Relaxed structures: Cu2ZnSnSe4

In Cu2ZnSnSe4, one Sn atom in 4 was replaced by Ga, Ge or Bi. All runs used one cell of 32 atoms, in which the atoms and the lattice relaxed.

Ga substituting for Sn in Cu2ZnSnSe4 (I-4), 1 in 4, relaxed in r2SCAN (VASP):
{"group": "I-4", "cell": {"a": 7.997, "c": 22.747}, "sites": [["Cu", "4e", 0, 0, 0.2506], ["Cu", "4f", 0, 0.5, 0.5011], ["Cu", "8g", 0.2448, 0.7492, 0.3732], ["Ga", "2c", 0, 0.5, 0.25], ["Se", "8g", 0.0036, 0.262, 0.5662], ["Se", "8g", 0.0041, 0.7514, 0.3107], ["Se", "8g", 0.0041, 0.7638, 0.8152], ["Se", "8g", 0.0048, 0.2645, 0.0651], ["Sn", "2a", 0, 0, 0], ["Sn", "2b", 0, 0, 0.5], ["Sn", "2d", 0, 0.5, 0.75], ["Zn", "8g", 0.2426, 0.2515, 0.3728]]}

Ga substituting for Sn in Cu2ZnSnSe4 (I-4), 1 in 4, relaxed in PBEsol (GPAW):
{"group": "I-4", "cell": {"a": 7.953, "c": 22.632}, "sites": [["Cu", "4e", 0, 0, 0.2507], ["Cu", "4f", 0, 0.5, 0.501], ["Cu", "8g", 0.2454, 0.7495, 0.3736], ["Ga", "2c", 0, 0.5, 0.25], ["Se", "8g", 0.0039, 0.2642, 0.5664], ["Se", "8g", 0.0049, 0.7659, 0.8155], ["Se", "8g", 0.005, 0.2663, 0.0655], ["Se", "8g", 0.005, 0.7538, 0.3112], ["Sn", "2a", 0, 0, 0], ["Sn", "2b", 0, 0, 0.5], ["Sn", "2d", 0, 0.5, 0.75], ["Zn", "8g", 0.2433, 0.2512, 0.3728]]}

Ge substituting for Sn in Cu2ZnSnSe4 (I-4), 1 in 4, relaxed in r2SCAN (VASP):
{"group": "I-4", "cell": {"a": 8.03, "c": 22.618}, "sites": [["Cu", "4e", 0, 0, 0.2504], ["Cu", "4f", 0, 0.5, 0.5028], ["Cu", "8g", 0.2455, 0.7472, 0.3733], ["Ge", "2c", 0, 0.5, 0.25], ["Se", "8g", 0.0037, 0.7498, 0.3107], ["Se", "8g", 0.0037, 0.2594, 0.5672], ["Se", "8g", 0.0038, 0.763, 0.8151], ["Se", "8g", 0.0044, 0.2652, 0.0642], ["Sn", "2a", 0, 0, 0], ["Sn", "2b", 0, 0, 0.5], ["Sn", "2d", 0, 0.5, 0.75], ["Zn", "8g", 0.2462, 0.7467, 0.1263]]}

Ge substituting for Sn in Cu2ZnSnSe4 (I-4), 1 in 4, relaxed in PBEsol (GPAW):
{"group": "I-4", "cell": {"a": 7.99, "c": 22.485}, "sites": [["Cu", "4e", 0, 0, 0.2506], ["Cu", "4f", 0, 0.5, 0.5029], ["Cu", "8g", 0.2458, 0.7471, 0.3736], ["Ge", "2c", 0, 0.5, 0.25], ["Se", "8g", 0.0043, 0.7523, 0.3113], ["Se", "8g", 0.0044, 0.2615, 0.5675], ["Se", "8g", 0.0046, 0.7652, 0.8154], ["Se", "8g", 0.0047, 0.2674, 0.0645], ["Sn", "2a", 0, 0, 0], ["Sn", "2b", 0, 0, 0.5], ["Sn", "2d", 0, 0.5, 0.75], ["Zn", "8g", 0.2465, 0.7469, 0.1263]]}

Bi substituting for Sn in Cu2ZnSnSe4 (I-4), 1 in 4, relaxed in r2SCAN (VASP):
{"group": "I-4", "cell": {"a": 8.095, "c": 22.878}, "sites": [["Bi", "2c", 0, 0.5, 0.25], ["Cu", "4e", 0, 0, 0.2492], ["Cu", "4f", 0, 0.5, 0.0032], ["Cu", "8g", 0.2487, 0.2493, 0.6242], ["Se", "8g", 0.002, 0.2601, 0.0662], ["Se", "8g", 0.003, 0.7797, 0.3189], ["Se", "8g", 0.0042, 0.7614, 0.8153], ["Se", "8g", 0.0059, 0.2669, 0.5622], ["Sn", "2a", 0, 0, 0], ["Sn", "2b", 0, 0, 0.5], ["Sn", "2d", 0, 0.5, 0.75], ["Zn", "8g", 0.2435, 0.7483, 0.6239]]}

Bi substituting for Sn in Cu2ZnSnSe4 (I-4), 1 in 4, relaxed in PBEsol (GPAW):
{"group": "I-4", "cell": {"a": 8.044, "c": 22.745}, "sites": [["Bi", "2c", 0, 0.5, 0.25], ["Cu", "4e", 0, 0, 0.2482], ["Cu", "4f", 0, 0.5, 0.0031], ["Cu", "8g", 0.2487, 0.2494, 0.6243], ["Se", "8g", 0.0027, 0.2624, 0.0665], ["Se", "8g", 0.0035, 0.7815, 0.3187], ["Se", "8g", 0.0047, 0.7631, 0.8159], ["Se", "8g", 0.0067, 0.2686, 0.5627], ["Sn", "2a", 0, 0, 0], ["Sn", "2b", 0, 0, 0.5], ["Sn", "2d", 0, 0.5, 0.75], ["Zn", "8g", 0.2437, 0.7486, 0.6239]]}
